BaSrZnP2 (Cmc21)

The starting structure is a calculated one, made by putting other elements into a structure from the Materials Project or the Crystallography Open Database and relaxing it with the learned potential PET-OMat.

The geometry is from r2SCAN (VASP, 520 eV cutoff) under symmetry constraints. Single-point runs followed with the hybrid HSE06 (VASP). Values from PBEsol (Quantum ESPRESSO) follow a separate relaxation.

Computing times, on virtual CPUs of a shared Intel Xeon server
Method | k-points | One run
r2SCAN (VASP) | 7×4×7 | not given
r2SCAN (GPAW) | 7×4×7 | 8.7 min on 8 CPUs
PBEsol (Quantum ESPRESSO) | 7×4×7 | not given
GLLB-SC (GPAW) | 7×4×7 | 9.5 min on 2 CPUs
LMBJ (VASP) | 7×4×7 | not given
HSE06 (VASP) | 4×2×4 | not given
PBE0 (VASP) | 4×2×4 | not given
One run is the wall time to compute the 10-atom cell from scratch, at fixed geometry with those k-points, plus any analysis of its bands, orbitals and charges, which differs between methods.

The formation energy's elemental references include orthorhombic P.

Method | Band gap (eV) | Formation energy (eV/atom) | Volume per atom (Å³) | Harmonic-mean electron mass (m_e)
r2SCAN | 0.94 | −1.108 | 26.96 | 0.347
HSE06 | 1.32 | n/a | n/a | n/a
PBEsol | 0.55 | −0.956 | 25.87 | 0.328

In r2SCAN the gap is indirect; the valence edge is mainly P p. PBE0 typically makes a semiconductor's gap 0.5 eV too wide. The hybrid PBE0 in the program VASP disagrees on the band gap, giving 1.97 eV.

At 0 K, the machine-learned potential SevenNet-l3i5 finds no imaginary vibration in a supercell of 20 atoms.

The crystal is orthorhombic (Cmc21). Its primitive cell in JSON:
{"lattice_angstrom": [[4.2946, 0.0, 0.0], [0.0, 0.0, 7.5103], [2.1473, -8.3591, 0.0]], "species": ["P", "P", "P", "P", "Zn", "Zn", "Sr", "Sr", "Ba", "Ba"], "fractional": [[0.158, 0.1027, 0.684], [0.842, 0.6027, 0.316], [0.4438, 0.0307, 0.1125], [0.5562, 0.5307, 0.8875], [0.4113, 0.6718, 0.1774], [0.5887, 0.1718, 0.8226], [0.0315, 0.8255, 0.937], [0.9685, 0.3255, 0.063], [0.2055, 0.5046, 0.5889], [0.7945, 0.0046, 0.4111]]}